Relaxed structures: La3PdAl3Si2

In La3PdAl3Si2, one Si atom in 12 was replaced by Cu or Sn. All runs used one cell of 54 atoms, in which the atoms and the lattice relaxed.

La3PdAl3Si2 (P31m), relaxed in HSE06:
{"group": "P31m", "cell": {"a": 7.205, "c": 4.428}, "sites": [["Al", "3c", 0, 0.2296, 0.4998], ["La", "3c", 0, 0.5858, 0], ["Pd", "1a", 0, 0, 0.0005], ["Si", "2b", "1/3", "2/3", 0.5]]}

La3PdAl3Si2 (P31m), relaxed in HISS:
{"group": "P31m", "cell": {"a": 7.195, "c": 4.434}, "sites": [["Al", "3c", 0, 0.7703, 0.5002], ["La", "3c", 0, 0.4146, 0], ["Pd", "1a", 0, 0, 0.9996], ["Si", "2b", "1/3", "2/3", 0.5]]}

Cu substituting for Si in La3PdAl3Si2 (P31m), 1 in 12, relaxed in r2SCAN:
{"group": "R3", "cell": {"a": 12.516, "c": 26.589}, "sites": [["Al", "9b", 0.071, 0.8186, 0.4165], ["Al", "9b", 0.0741, 0.591, 0.9168], ["Al", "9b", 0.0741, 0.8186, 0.9158], ["Al", "9b", 0.0751, 0.8181, 0.0836], ["Al", "9b", 0.0753, 0.5898, 0.2506], ["Al", "9b", 0.0759, 0.5899, 0.4166], ["Cu", "3a", 0, 0, 0.7499], ["La", "9b", 0.1932, 0.4709, 0.9993], ["La", "9b", 0.1935, 0.0567, 0.9993], ["La", "9b", 0.1941, 0.0554, 0.5007], ["La", "9b", 0.1945, 0.472, 0.3347], ["La", "9b", 0.1946, 0.0563, 0.1676], ["La", "9b", 0.1947, 0.4715, 0.4985], ["Pd", "9b", 0.0026, 0.6676, 0.0002], ["Pd", "9b", 0.0028, 0.6678, 0.1664], ["Si", "3a", 0, 0, 0.0837], ["Si", "3a", 0, 0, 0.2505], ["Si", "3a", 0, 0, 0.4164], ["Si", "3a", 0, 0, 0.5846], ["Si", "3a", 0, 0, 0.9149], ["Si", "9b", 0.0008, 0.3366, 0.25], ["Si", "9b", 0.0019, 0.3293, 0.0834]]}

Cu substituting for Si in La3PdAl3Si2 (P31m), 1 in 12, relaxed in PBEsol:
{"group": "R3", "cell": {"a": 12.355, "c": 26.274}, "sites": [["Al", "9b", 0.0742, 0.8218, 0.0831], ["Al", "9b", 0.0752, 0.5892, 0.5834], ["Al", "9b", 0.0757, 0.8199, 0.7502], ["Al", "9b", 0.0757, 0.821, 0.5826], ["Al", "9b", 0.0769, 0.5892, 0.9172], ["Al", "9b", 0.0773, 0.8214, 0.4166], ["Cu", "3a", 0, 0, 0.4166], ["La", "9b", 0.1934, 0.056, 0.6661], ["La", "9b", 0.1937, 0.4713, 0.6659], ["La", "9b", 0.1938, 0.0553, 0.1673], ["La", "9b", 0.1942, 0.0551, 0.3347], ["La", "9b", 0.1944, 0.0557, 0.8341], ["La", "9b", 0.1945, 0.472, 0.1653], ["Pd", "9b", 0.0019, 0.6674, 0.6668], ["Pd", "9b", 0.002, 0.6675, 0.8331], ["Si", "3a", 0, 0, 0.083], ["Si", "3a", 0, 0, 0.2512], ["Si", "3a", 0, 0, 0.5818], ["Si", "3a", 0, 0, 0.7503], ["Si", "3a", 0, 0, 0.9171], ["Si", "9b", 0.0006, 0.3359, 0.9167], ["Si", "9b", 0.0023, 0.3306, 0.75]]}

Cu substituting for Si in La3PdAl3Si2 (P31m), 1 in 12, relaxed in r2SCAN+SOC:
{"group": "R3", "cell": {"a": 12.519, "c": 26.561}, "sites": [["Al", "9b", 0.0706, 0.8182, 0.0831], ["Al", "9b", 0.0739, 0.5911, 0.5835], ["Al", "9b", 0.0743, 0.8187, 0.5825], ["Al", "9b", 0.0754, 0.8184, 0.7502], ["Al", "9b", 0.0754, 0.5899, 0.9173], ["Al", "9b", 0.0758, 0.59, 0.0833], ["Cu", "3a", 0, 0, 0.4165], ["La", "9b", 0.193, 0.4708, 0.6661], ["La", "9b", 0.1933, 0.0566, 0.6659], ["La", "9b", 0.1941, 0.0553, 0.1673], ["La", "9b", 0.1944, 0.4719, 0.0015], ["La", "9b", 0.1945, 0.0562, 0.8343], ["La", "9b", 0.1947, 0.4714, 0.1651], ["Pd", "9b", 0.0027, 0.6679, 0.6668], ["Pd", "9b", 0.0028, 0.6679, 0.8331], ["Si", "3a", 0, 0, 0.083], ["Si", "3a", 0, 0, 0.2514], ["Si", "3a", 0, 0, 0.5814], ["Si", "3a", 0, 0, 0.7504], ["Si", "3a", 0, 0, 0.9173], ["Si", "9b", 0.0008, 0.3368, 0.9167], ["Si", "9b", 0.0018, 0.3287, 0.75]]}

Cu substituting for Si in La3PdAl3Si2 (P31m), 1 in 12, relaxed in HSE06:
{"group": "R3", "cell": {"a": 12.483, "c": 26.469}, "sites": [["Al", "9b", 0.0736, 0.822, 0.4165], ["Al", "9b", 0.0751, 0.8203, 0.9159], ["Al", "9b", 0.0752, 0.5899, 0.9167], ["Al", "9b", 0.0752, 0.8195, 0.0835], ["Al", "9b", 0.0764, 0.5899, 0.2507], ["Al", "9b", 0.0764, 0.5888, 0.4166], ["Cu", "3a", 0, 0, 0.7499], ["La", "9b", 0.1935, 0.0566, 0.999], ["La", "9b", 0.1935, 0.471, 0.3342], ["La", "9b", 0.194, 0.4711, 0.9991], ["La", "9b", 0.1941, 0.4704, 0.4991], ["La", "9b", 0.1941, 0.0558, 0.5011], ["La", "9b", 0.1944, 0.0561, 0.1677], ["Pd", "9b", 0.0027, 0.6676, 0.0004], ["Pd", "9b", 0.0028, 0.6682, 0.1661], ["Si", "3a", 0, 0, 0.0835], ["Si", "3a", 0, 0, 0.2504], ["Si", "3a", 0, 0, 0.4165], ["Si", "3a", 0, 0, 0.5847], ["Si", "3a", 0, 0, 0.9149], ["Si", "9b", 0.0004, 0.3353, 0.25], ["Si", "9b", 0.0024, 0.3305, 0.0834]]}

Sn substituting for Si in La3PdAl3Si2 (P31m), 1 in 12, relaxed in r2SCAN:
{"group": "R3", "cell": {"a": 12.568, "c": 26.73}, "sites": [["Al", "9b", 0.0679, 0.5864, 0.0834], ["Al", "9b", 0.0679, 0.8122, 0.2502], ["Al", "9b", 0.0721, 0.5894, 0.25], ["Al", "9b", 0.0736, 0.8176, 0.0838], ["Al", "9b", 0.0758, 0.5899, 0.4162], ["Al", "9b", 0.0772, 0.8221, 0.9165], ["La", "9b", 0.1915, 0.4668, 0.9972], ["La", "9b", 0.1925, 0.4664, 0.1697], ["La", "9b", 0.1933, 0.4704, 0.834], ["La", "9b", 0.1934, 0.0579, 0.8325], ["La", "9b", 0.194, 0.0573, 0.001], ["La", "9b", 0.1954, 0.4708, 0.3324], ["Pd", "9b", 0, 0.6683, 0.0005], ["Pd", "9b", 0.0016, 0.6682, 0.8327], ["Si", "3a", 0, 0, 0.0844], ["Si", "3a", 0, 0, 0.25], ["Si", "3a", 0, 0, 0.5832], ["Si", "3a", 0, 0, 0.7489], ["Si", "3a", 0, 0, 0.9168], ["Si", "9b", 0.0009, 0.3357, 0.0833], ["Si", "9b", 0.0091, 0.3393, 0.5833], ["Sn", "3a", 0, 0, 0.4168]]}

Sn substituting for Si in La3PdAl3Si2 (P31m), 1 in 12, relaxed in PBEsol:
{"group": "R3", "cell": {"a": 12.403, "c": 26.434}, "sites": [["Al", "9b", 0.0682, 0.5854, 0.4167], ["Al", "9b", 0.074, 0.8182, 0.5836], ["Al", "9b", 0.0753, 0.5894, 0.5832], ["Al", "9b", 0.0755, 0.8205, 0.4169], ["Al", "9b", 0.0762, 0.8216, 0.2498], ["Al", "9b", 0.0772, 0.5886, 0.7498], ["La", "9b", 0.1918, 0.4667, 0.3311], ["La", "9b", 0.192, 0.4669, 0.5023], ["La", "9b", 0.1937, 0.0566, 0.1663], ["La", "9b", 0.1942, 0.0567, 0.3337], ["La", "9b", 0.1945, 0.4713, 0.1671], ["La", "9b", 0.1947, 0.0565, 0.9994], ["Pd", "9b", 0.0011, 0.6678, 0.1664], ["Pd", "9b", 0.0013, 0.6674, 0.0002], ["Si", "3a", 0, 0, 0.0828], ["Si", "3a", 0, 0, 0.2501], ["Si", "3a", 0, 0, 0.4172], ["Si", "3a", 0, 0, 0.5836], ["Si", "3a", 0, 0, 0.9163], ["Si", "9b", 0.0006, 0.3334, 0.75], ["Si", "9b", 0.0043, 0.3362, 0.9167], ["Sn", "3a", 0, 0, 0.75]]}

Sn substituting for Si in La3PdAl3Si2 (P31m), 1 in 12, relaxed in r2SCAN+SOC:
{"group": "R3", "cell": {"a": 12.57, "c": 26.712}, "sites": [["Al", "9b", 0.0677, 0.8121, 0.2502], ["Al", "9b", 0.068, 0.5864, 0.0834], ["Al", "9b", 0.072, 0.5893, 0.25], ["Al", "9b", 0.0738, 0.8177, 0.0838], ["Al", "9b", 0.0759, 0.5899, 0.4162], ["Al", "9b", 0.0771, 0.822, 0.9165], ["La", "9b", 0.1914, 0.4669, 0.9972], ["La", "9b", 0.1925, 0.4665, 0.1697], ["La", "9b", 0.1932, 0.4704, 0.8341], ["La", "9b", 0.1934, 0.0579, 0.8325], ["La", "9b", 0.194, 0.0573, 0.001], ["La", "9b", 0.1953, 0.4709, 0.3324], ["Pd", "9b", 0.0016, 0.6667, 0.6672], ["Pd", "9b", 0.0017, 0.6682, 0.8326], ["Si", "3a", 0, 0, 0.0844], ["Si", "3a", 0, 0, 0.25], ["Si", "3a", 0, 0, 0.5832], ["Si", "3a", 0, 0, 0.7489], ["Si", "3a", 0, 0, 0.9168], ["Si", "9b", 0.0008, 0.3356, 0.0833], ["Si", "9b", 0.0091, 0.3392, 0.5833], ["Sn", "3a", 0, 0, 0.4168]]}

Sn substituting for Si in La3PdAl3Si2 (P31m), 1 in 12, relaxed in HSE06:
{"group": "R3", "cell": {"a": 12.526, "c": 26.644}, "sites": [["Al", "9b", 0.0683, 0.5851, 0.0834], ["Al", "9b", 0.0722, 0.816, 0.2502], ["Al", "9b", 0.0748, 0.5898, 0.2501], ["Al", "9b", 0.0754, 0.8204, 0.0836], ["Al", "9b", 0.0768, 0.8204, 0.7497], ["Al", "9b", 0.0768, 0.8219, 0.9165], ["La", "9b", 0.1923, 0.467, 0.9974], ["La", "9b", 0.1926, 0.4669, 0.1694], ["La", "9b", 0.1939, 0.0574, 0.8327], ["La", "9b", 0.1945, 0.0575, 0.0005], ["La", "9b", 0.1945, 0.4706, 0.834], ["La", "9b", 0.1951, 0.4712, 0.3328], ["Pd", "9b", 0.001, 0.6676, 0.8328], ["Pd", "9b", 0.0014, 0.6671, 0.6671], ["Si", "3a", 0, 0, 0.084], ["Si", "3a", 0, 0, 0.25], ["Si", "3a", 0, 0, 0.5833], ["Si", "3a", 0, 0, 0.7493], ["Si", "3a", 0, 0, 0.9167], ["Si", "9b", 0, 0.3322, 0.4167], ["Si", "9b", 0.0058, 0.3372, 0.5833], ["Sn", "3a", 0, 0, 0.4167]]}

Sn substituting for Si in La3PdAl3Si2 (P31m), 1 in 12, relaxed in HISS:
{"group": "R3", "cell": {"a": 12.51, "c": 26.68}, "sites": [["Al", "9b", 0.0683, 0.5849, 0.0834], ["Al", "9b", 0.0719, 0.8157, 0.2502], ["Al", "9b", 0.0749, 0.5898, 0.2501], ["Al", "9b", 0.0754, 0.8206, 0.0837], ["Al", "9b", 0.0766, 0.8202, 0.7497], ["Al", "9b", 0.0771, 0.8222, 0.9164], ["La", "9b", 0.1923, 0.4672, 0.9973], ["La", "9b", 0.1926, 0.4671, 0.1694], ["La", "9b", 0.1939, 0.0573, 0.8327], ["La", "9b", 0.1943, 0.0573, 0.0005], ["La", "9b", 0.1943, 0.4708, 0.834], ["La", "9b", 0.1949, 0.4712, 0.3328], ["Pd", "9b", 0.001, 0.6677, 0.8327], ["Pd", "9b", 0.0014, 0.6671, 0.6671], ["Si", "3a", 0, 0, 0.084], ["Si", "3a", 0, 0, 0.2499], ["Si", "3a", 0, 0, 0.5834], ["Si", "3a", 0, 0, 0.7493], ["Si", "3a", 0, 0, 0.9166], ["Si", "9b", 0.0012, 0.3345, 0.0833], ["Si", "9b", 0.0061, 0.3374, 0.5833], ["Sn", "3a", 0, 0, 0.4167]]}
